Computed properties of TaAsO (C2/m)

TaAsO was modelled from TaNO (C2/m) by replacing N by As.

Method
The geometry is from PBEsol (VASP, 520 eV cutoff) under symmetry constraints. Values from the machine-learned potential SevenNet-l3i5 follow a separate relaxation.

Computing times, on virtual CPUs of a shared server
Method | k-points | One run
PBEsol (VASP) | 9×9×5 | 4.2 min on 8 CPUs
SevenNet-l3i5 | n/a | under 1 s on 1 CPU
One run is the wall time to compute the 12-atom cell from scratch, at fixed geometry with those k-points, plus any analysis of its bands, orbitals and charges, which differs between methods.

An atom moved by 1.0 Å as the cell relaxed, so its bonds may not be those that it was built with. The cell's proportions changed by 45% as it relaxed. A machine-learned potential finds that this structure, once disturbed, distorts and gains at least 27 meV per atom. The density of states is a broadened average over interpolated bands, and can be 20% or more from the value at the Fermi level itself.

Properties
Property | PBEsol | SevenNet-l3i5
Formation energy (eV/atom) | −1.171 | −1.164
Volume per atom (Å³) | 20.08 | 20.22
Bulk modulus (GPa) | n/a | 81
Density of states within 0.4 eV of E_F (states/eV per atom) | 0.29 | n/a

It has no band gap in PBEsol, and the states at the Fermi level are mainly Ta d and As p.

Stability
At 0 K, SevenNet-l3i5 finds no imaginary vibration in a supercell of 24 atoms.

Structure
The crystal is monoclinic (C2/m). Its primitive cell in extended XYZ format, in Å:
12
Lattice="-1.8978 9.305 -0.0647 1.8978 9.305 -0.0647 0 -2.8507 -6.8039" pbc="T T T"
As 0 12.873 -1.325
As 0 2.887 -5.608
As 0 7.665 -1.175
As 0 8.094 -5.758
O 0 10.338 -3.563
O 0 5.421 -3.371
O 0 14.835 -5.578
O 0 0.924 -1.355
Ta 0 10.108 -1.654
Ta 0 5.651 -5.279
Ta 0 5.201 -1.503
Ta 0 10.558 -5.43